Crystal record: Fe2RuNiB2 (Fmm2)

Fe2RuNiB2 was modelled from Fe2CoNiB2 (Fmm2; itself made from FeNiB by substitution) by replacing Co by Ru.

How was it computed?
We optimised the atoms and lattice with plane-wave PBE in GPAW, keeping the symmetry. For comparison we relaxed it with the machine-learned potential PET-OMat-S.

Computing times, on virtual CPUs of a shared server
Method | k-points | One run
PBE (GPAW) | 11×11×11 | 5 min on 8 CPUs
PET-OMat-S | n/a | under 1 s on 1 CPU
One run is the wall time to compute the 6-atom cell from scratch, at fixed geometry with those k-points, plus any analysis of its bands, orbitals and charges, which differs between methods.

The density of states is a broadened average over interpolated bands, and can be 20% or more from the value at the Fermi level itself. Bulk Fe2RuNiB2 was computed with parallel spins. At its relaxed geometry under PBE, one antiparallel start ends about 110 meV per magnetic atom higher, and no other order was tried.

What does the calculation predict?
Formation energy (eV/atom): PBE gives −0.180, PET-OMat-S gives −0.163
Spin moment per atom (μB): PBE gives 0.80
Volume per atom (Å³): PBE gives 9.66, PET-OMat-S gives 9.65
Density of states at E_F (states/eV per atom): PBE gives 0.80

It has no band gap in PBE, and the states at the Fermi level are mainly Fe d, Ru d and Ni d.

What is known of its stability?
At 0 K, PET-OMat-S finds it unstable, with imaginary vibration at the zone centre (down to 115i cm⁻¹).

Where are the atoms?
The crystal is orthorhombic (Fmm2). Its primitive cell in extended XYZ format, in Å:
6
Lattice="0 3.6078 3.6995 2.1723 0 3.6995 2.1723 3.6078 0" pbc="T T T"
B 3.258 5.412 5.563
B 1.086 1.804 1.864
Fe 2.172 2.393 3.688
Fe 2.172 4.823 3.688
Ru 2.172 3.608 1.229
Ni 2.172 3.608 6.165